BaCoMnF7 (C2)

The starting structure is that of BaCuFeF7 (C2), with Fe replaced by Co, and Cu replaced by Mn.

VASP relaxed the atoms and the lattice in PBE+U, with PBE PAW potentials (F, Mn_pv, Co, Ba_sv_GW), a 520 eV cutoff, Gaussian smearing of 0.05 eV, U = 3.9 eV on Mn d, U = 3.32 eV on Co d and 3×3×5 k-points along the computed cell's own vectors. r2SCAN was run once at that geometry, with no U, from the same starting spins. The spins are collinear and spin–orbit coupling is left out, so no moment has an orbital part. An atom's moment is the part within a sphere round it, so the atoms' moments needn't add up to the cell's. In a test, such moments on V to Ni lay typically 0.2 to 0.4 μB from measured ordered moments. In a test, a search of spin orders like the one below ended with antiparallel spins for three in four known antiferromagnets, and with parallel ones for seven in eight ferromagnets.

Computing times, on virtual CPUs of a shared server
Method | k-points | Work | Runs | Total CPU time
PBE+U (VASP) | 3×3×5 | 1 cell of 20 atoms, relaxed | 17 | 28 h
r2SCAN (VASP) | 3×3×5 | 1 cell of 20 atoms, fixed geometry | 1 | 3 h
A total includes any relaxation, mostly from another method's geometry, and further runs for band edges, spin states, other properties or references, whose cells and meshes can differ.

The PBE+U formation energy is against the pure elements, each relaxed by the same method but with no U on Mn or Co. It includes the fitted corrections of Wang et al. (2021) that the Materials Project uses: −0.462 eV for each F, −1.668 eV for each Mn and −1.638 eV for each Co. In a test on known compounds, such values lay typically 0.05 eV per atom from measured enthalpies, and over 0.18 in one case of ten. It doesn't show whether the crystal is stable against other compounds.

The crystal is monoclinic (C2). Its 20-atom cell in POSCAR format:
BaCoMnF7
1.0
5.4337 -4.9853 0.0306
5.4337 4.9853 0.0306
-2.7294 0 5.1333
F Mn Co Ba
14 2 2 2
Direct
0.6723 0.5948 0.2705
0.4052 0.3277 0.7295
0.338 0.4147 0.2273
0.5853 0.662 0.7727
0.0265 0.4826 0.4714
0.5174 0.9735 0.5286
0.9751 0.5341 0.0189
0.4659 0.0249 0.9811
0.8235 0.9136 0.2654
0.0864 0.1765 0.7346
0.1805 0.0698 0.2479
0.9302 0.8195 0.7521
0.1893 0.8107 0.5
0.8057 0.1943 0
0.9209 0.7003 0.368
0.2997 0.0791 0.632
0.0817 0.2899 0.1172
0.7101 0.9183 0.8828
0.6727 0.3273 0.5
0.3137 0.6863 0

Spin moments in μB, in the same order of atoms:
PBE+U: 0.00 0.00 0.04 −0.04 0.00 0.00 0.07 −0.07 −0.03 0.03 −0.02 0.02 0.00 0.00 3.84 −3.84 2.79 −2.79 0.00 0.00
r2SCAN: −0.02 0.02 −0.05 0.05 −0.02 0.03 −0.09 0.09 0.03 −0.02 0.01 −0.01 0.00 0.00 −3.83 3.84 −2.82 2.82 0.00 0.00

Property | Method and value
Net spin moment of the 20-atom cell | PBE+U gives 0.00 μB, r2SCAN gives 0.01 μB
Formation energy | PBE+U gives −3.093 eV/atom
Volume | PBE+U gives 13.95 Å³ per atom

In PBE+U the state given has antiparallel spins that cancel, and a gap at the computed k-points. Its spins started with sizes of 5 μB on Mn and 4 μB on Co. The crystal was first relaxed from a start with parallel spins, and two other patterns of signs were then tried at that geometry. The lower lay 5 meV per atom of Co or Mn below the first state, so it was relaxed in its turn and is the one given. The first had parallel spins, with a net moment of 14.00 μB for this cell. So small a difference leaves the true order open. The same was done from low starting moments on Co, which ended 100 meV per atom higher, with up to 0.9 μB on Co. The relaxation kept the symmetry of the atoms and their starting spins. Any distortions of under 0.02 Å were then averaged out.